Tetragonal SrCa2LaRu from first principles

SrCa2LaRu was built from SrCa2LaNi (P4/mmm) by replacing Ni by Ru.

Method
We optimised the atoms and lattice with plane-wave r2SCAN in our DFT code, keeping the symmetry. For comparison we relaxed it with the hybrid HSE06 (our DFT code).

Computing times, on virtual CPUs of a shared AMD EPYC server
Method | k-points | One run
r2SCAN (our DFT code) | 7×7×7 | 38 s on 1 CPU
MS-B86bl (VASP) | 7×7×7 | not given
r2SCAN+rVV10 (our DFT code) | 7×7×7 | 26 s on 1 CPU
HISS (our DFT code) | 6×6×6 | 60 s on 4 CPUs
HSE06 (our DFT code) | 6×6×6 | 56 s on 4 CPUs
One run is the wall time to compute the 5-atom cell from scratch, at fixed geometry with those k-points, plus any analysis of its bands, orbitals and charges, which differs between methods.

The plasma energy is the unscreened one, from the bands' slopes on the Fermi surface, which was sampled on a fine grid of its own, and not on the k-mesh. It is not the plasmon's energy, which is shifted by transitions between bands. Among metals that have been measured, Drude fits to optical data mostly come within 10% of such values for simple and noble metals. They are up to about 40% lower for transition metals and their compounds, and lower still for strongly correlated ones. The mean over directions is a root mean square. The product ρλ of resistivity and mean free path follows from the Fermi surface alone, which was sampled on a fine grid of its own, and not on the k-mesh. It assumes one mean free path λ for all electrons, and gives neither ρ nor λ by itself. The smaller it is, the less resistivity a thin film's or wire's surfaces add. As a guide to real films it is rough: among metals that have been measured, fits to resistivity against thickness match it for some, and are larger for most, at times tenfold. The mean over directions is a harmonic one. HSE06 tends to make a metal's bands too wide and its moments too large, so a GGA is often nearer to measurement.

Structure
The crystal is tetragonal (P4/mmm). Its primitive cell in POSCAR format:
SrCa2LaRu
1.0
5.8978 0 0
0 5.8978 0
0 0 5.2088
Ca Ru Sr La
2 1 1 1
Direct
0 0.5 0.5
0.5 0 0.5
0.5 0.5 0.5
0 0 0
0.5 0.5 0

Properties
Property | Method and value
Formation energy (eV/atom) | r2SCAN gives −0.051, HSE06 gives −0.047
Volume per atom (Å³) | r2SCAN gives 36.24, HSE06 gives 36.54
Drude plasma energy (mean over directions), in eV | r2SCAN gives 2.77
Resistivity times mean free path, ρλ (mean over directions), in 10⁻¹⁶ Ω m² | r2SCAN gives 24.6

It has no band gap in r2SCAN. It has none in HISS or HSE06 either. LDA in the program VASP disagrees on the volume per atom, giving 33.07 Å³.

Stability
At 0 K, PBEsol in our DFT code finds it unstable, with imaginary vibration at the zone centre (down to 82i cm⁻¹).